Relaxed structures: InGa7P6Sb2

One point defect at a time was put into InGa7P6Sb2: P vacancy (site 3 of 6); In-on-Sb antisite (next to 3 Ga and 1 In); P-on-Sb antisite (next to 4 Ga). The perfect cell has 32 atoms. Its lattice was held, and the atoms relaxed.

InGa7P6Sb2 (Pm), relaxed in r2SCAN:
{"group": "Pm", "cell": {"a": 8.031, "b": 4.013, "c": 12.018, "beta": 109.37}, "sites": [["Ga", "1a", 0.1281, 0, 0.765], ["Ga", "1a", 0.3712, 0, 0.2349], ["Ga", "1a", 0.6219, 0, 0.7295], ["Ga", "1a", 0.8653, 0, 0.2433], ["Ga", "1b", 0.0159, 0.5, 0.0105], ["Ga", "1b", 0.489, 0.5, 0.0018], ["Ga", "1b", 0.7773, 0.5, 0.5054], ["In", "1b", 0.2284, 0.5, 0.5071], ["P", "1a", 0.0635, 0, 0.1272], ["P", "1a", 0.3074, 0, 0.6415], ["P", "1a", 0.5578, 0, 0.1181], ["P", "1a", 0.8304, 0, 0.6244], ["P", "1b", 0.1871, 0.5, 0.8838], ["P", "1b", 0.9185, 0.5, 0.361], ["Sb", "1b", 0.448, 0.5, 0.3756], ["Sb", "1b", 0.6902, 0.5, 0.8708]]}

InGa7P6Sb2 (Pm), relaxed in PBEsol:
{"group": "Pm", "cell": {"a": 8.006, "b": 4.001, "c": 11.969, "beta": 109.39}, "sites": [["Ga", "1a", 0.0158, 0, 0.0109], ["Ga", "1a", 0.489, 0, 0.0018], ["Ga", "1a", 0.7784, 0, 0.5058], ["Ga", "1b", 0.1282, 0.5, 0.7655], ["Ga", "1b", 0.3713, 0.5, 0.2351], ["Ga", "1b", 0.6216, 0.5, 0.7283], ["Ga", "1b", 0.8652, 0.5, 0.243], ["In", "1a", 0.2274, 0, 0.5071], ["P", "1a", 0.187, 0, 0.8839], ["P", "1a", 0.9182, 0, 0.3605], ["P", "1b", 0.0633, 0.5, 0.1274], ["P", "1b", 0.3069, 0.5, 0.6414], ["P", "1b", 0.558, 0.5, 0.118], ["P", "1b", 0.8313, 0.5, 0.6243], ["Sb", "1a", 0.4484, 0, 0.3764], ["Sb", "1a", 0.69, 0, 0.8704]]}

A neutral P vacancy (site 3 of 6) in InGa7P6Sb2 (Pm), 32-atom cell, relaxed in r2SCAN:
31
Lattice="0 -8.0259 0 8.0306 0 0.0104 -4.0006 -4.013 11.3323" pbc="T T T"
Ga -0.003 -8.037 0.089
Ga -0.003 -4.002 0.089
Ga 3.664 -7.937 0.26
Ga 3.664 -4.102 0.26
P 0.198 -6.019 1.389
P 0.009 -2.006 1.442
P 3.941 -2.006 1.391
Ga 2.647 -6.019 1.886
Ga 5.981 -2.006 2.713
Ga 2.022 -2.006 2.766
Ga 6.606 -6.019 3.106
P 5.966 -8.035 4.135
Sb 2.165 -7.798 4.061
Sb 2.165 -4.24 4.061
P 5.966 -4.004 4.135
In -0.06 -8.007 5.72
Ga 4.149 -7.982 5.729
Ga 4.149 -4.057 5.729
In -0.06 -4.032 5.72
P 4.115 -10.032 7.053
P 4.062 -6.019 7.148
P -0.063 -10.032 7.234
P -0.141 -6.019 7.282
Ga 2.059 -10.032 8.332
Ga 1.95 -6.019 8.423
Ga -2.07 -10.032 8.624
Ga -2.095 -6.019 8.656
Sb 1.847 -8.079 10.03
P -2.117 -8.024 9.986
P -2.117 -4.015 9.986
Sb 1.847 -3.96 10.03

A neutral P vacancy (site 3 of 6) in InGa7P6Sb2 (Pm), 32-atom cell, relaxed in PBEsol:
31
Lattice="0 -8.0023 0 8.0057 0 0.01 -3.9887 -4.0012 11.2851" pbc="T T T"
Ga 0 -8.009 0.094
Ga 0 -3.994 0.094
Ga 3.647 -7.907 0.277
Ga 3.647 -4.096 0.277
P 0.228 -6.002 1.397
P 0.014 -2.001 1.438
P 3.932 -2.001 1.38
Ga 2.684 -6.002 1.83
Ga 5.963 -2.001 2.698
Ga 2.016 -2.001 2.763
Ga 6.592 -6.002 3.1
Sb 2.146 -7.748 4.037
Sb 2.146 -4.255 4.037
P 5.933 -8.017 4.117
P 5.933 -3.986 4.117
In -0.071 -7.987 5.69
Ga 4.123 -7.961 5.706
In -0.071 -4.017 5.69
Ga 4.123 -4.043 5.706
P 4.112 -10.003 7.025
P 4.051 -6.002 7.115
P -0.062 -10.003 7.209
P -0.144 -6.002 7.25
Ga 2.062 -10.003 8.279
Ga 1.951 -6.002 8.367
Ga -2.061 -10.003 8.599
Ga -2.094 -6.002 8.622
P -2.107 -7.997 9.946
P -2.107 -4.006 9.946
Sb 1.83 -8.058 10
Sb 1.83 -3.946 10

A neutral In-on-Sb antisite (next to 3 Ga and 1 In) in InGa7P6Sb2 (Pm), 32-atom cell, relaxed in r2SCAN:
32
Lattice="0 -8.0259 0 8.0306 0 0.0104 -4.0006 -4.013 11.3323" pbc="T T T"
Ga 3.938 -8.026 0.036
Ga 0.068 -8.026 0.121
Ga 0.07 -4.013 0.097
P 4.02 -6.006 1.325
P 4.02 -2.019 1.325
P -0.033 -6.01 1.423
P -0.033 -2.016 1.423
Ga 2.025 -6.087 2.588
Ga 2.025 -1.939 2.588
Ga 5.962 -6.015 2.775
Ga 5.962 -2.011 2.775
P 5.896 -8.026 4.114
P 5.937 -4.013 4.106
Sb 2.101 -4.013 4.226
In 2.15 -8.026 4.303
In -0.18 -4.013 5.746
Ga 4.224 -4.013 5.735
In -0.18 -8.026 5.758
Ga 4.218 -8.026 5.839
P 4.197 -10.056 7.117
P 4.197 -5.996 7.117
P -0.11 -10.039 7.281
P -0.11 -6.013 7.281
Ga 2.076 -10.042 8.255
Ga 2.076 -6.01 8.255
Ga -2.023 -10.057 8.705
Ga -2.023 -5.995 8.705
Sb 2.057 -8.026 9.84
Sb 2.056 -4.013 9.867
P -2.035 -8.026 10.017
P -2.026 -4.013 10.068
Ga -0.072 -8.026 11.332

A neutral In-on-Sb antisite (next to 3 Ga and 1 In) in InGa7P6Sb2 (Pm), 32-atom cell, relaxed in PBEsol:
32
Lattice="0 -8.0023 0 8.0057 0 0.01 -3.9887 -4.0012 11.2851" pbc="T T T"
Ga 3.927 -8.002 0.039
Ga 0.064 -8.002 0.126
Ga 0.07 -4.001 0.105
P 4.006 -5.989 1.321
P 4.006 -2.013 1.321
P -0.035 -5.994 1.422
P -0.035 -2.009 1.422
Ga 2.017 -6.083 2.59
Ga 2.017 -1.919 2.59
Ga 5.942 -5.995 2.759
Ga 5.942 -2.008 2.759
P 5.876 -8.002 4.086
P 5.92 -4.001 4.084
Sb 2.095 -4.001 4.202
In 2.149 -8.002 4.301
In -0.191 -8.002 5.728
In -0.179 -4.001 5.716
Ga 4.212 -4.001 5.706
Ga 4.226 -8.002 5.818
P 4.192 -10.028 7.084
P 4.192 -5.977 7.084
P -0.115 -10.009 7.246
P -0.115 -5.996 7.246
Ga 2.07 -10.009 8.203
Ga 2.07 -5.996 8.203
Ga -2.018 -10.029 8.676
Ga -2.018 -5.975 8.676
Sb 2.049 -8.002 9.798
Sb 2.048 -4.001 9.817
P -2.032 -8.002 9.976
P -2.022 -4.001 10.033
Ga -0.076 -8.002 11.288

A neutral P-on-Sb antisite (next to 4 Ga) in InGa7P6Sb2 (Pm), 32-atom cell, relaxed in r2SCAN:
32
Lattice="0 -8.0259 0 8.0306 0 0.0104 -4.0006 -4.013 11.3323" pbc="T T T"
Ga 3.929 -8.026 0.029
Ga 0.078 -8.026 0.122
P 4.04 -5.99 1.308
P 4.04 -2.036 1.308
P -0.031 -5.988 1.399
P -0.031 -2.038 1.399
Ga 2.038 -5.976 2.601
Ga 2.038 -2.049 2.601
Ga 5.977 -6.004 2.784
Ga 5.977 -2.022 2.784
P 5.932 -8.026 4.105
Sb 2.096 -8.026 4.169
P 5.937 -4.013 4.179
Sb 2.091 -4.013 4.253
In -0.168 -8.026 5.726
Ga 4.196 -8.026 5.719
In -0.149 -4.013 5.816
Ga 4.175 -4.013 5.789
P 4.131 -9.999 7.123
P 4.131 -6.053 7.123
P -0.063 -9.994 7.31
P -0.063 -6.058 7.31
Ga 2.072 -9.9 8.416
Ga 2.072 -6.152 8.416
Ga -2.032 -10.017 8.661
Ga -2.032 -6.035 8.661
P 2.058 -8.026 9.88
Sb 2.061 -4.013 9.88
P -2.028 -8.026 10.009
P -2.031 -4.013 10.013
Ga 0.047 -8.026 11.251
Ga 3.993 -8.026 11.34

A neutral P-on-Sb antisite (next to 4 Ga) in InGa7P6Sb2 (Pm), 32-atom cell, relaxed in PBEsol:
32
Lattice="0 -8.0023 0 8.0057 0 0.01 -3.9887 -4.0012 11.2851" pbc="T T T"
Ga 3.917 -8.002 0.03
Ga 0.076 -8.002 0.126
P 4.03 -5.971 1.301
P 4.03 -2.031 1.301
P -0.034 -5.969 1.395
P -0.034 -2.033 1.395
Ga 2.031 -5.956 2.588
Ga 2.031 -2.046 2.588
Ga 5.958 -5.985 2.773
Ga 5.958 -2.017 2.773
P 5.913 -8.002 4.083
Sb 2.091 -8.002 4.153
Sb 2.085 -4.001 4.243
P 5.918 -4.001 4.162
In -0.172 -8.002 5.699
Ga 4.188 -8.002 5.697
In -0.153 -4.001 5.793
Ga 4.166 -4.001 5.772
P 4.121 -9.969 7.093
P 4.121 -6.036 7.093
P -0.065 -9.964 7.278
P -0.065 -6.041 7.278
Ga 2.067 -9.868 8.372
Ga 2.067 -6.136 8.372
Ga -2.027 -9.987 8.629
Ga -2.027 -6.017 8.629
P 2.052 -8.002 9.835
Sb 2.054 -4.001 9.833
P -2.022 -8.002 9.972
P -2.027 -4.001 9.973
Ga 0.049 -8.002 11.201
Ga 3.977 -8.002 11.292
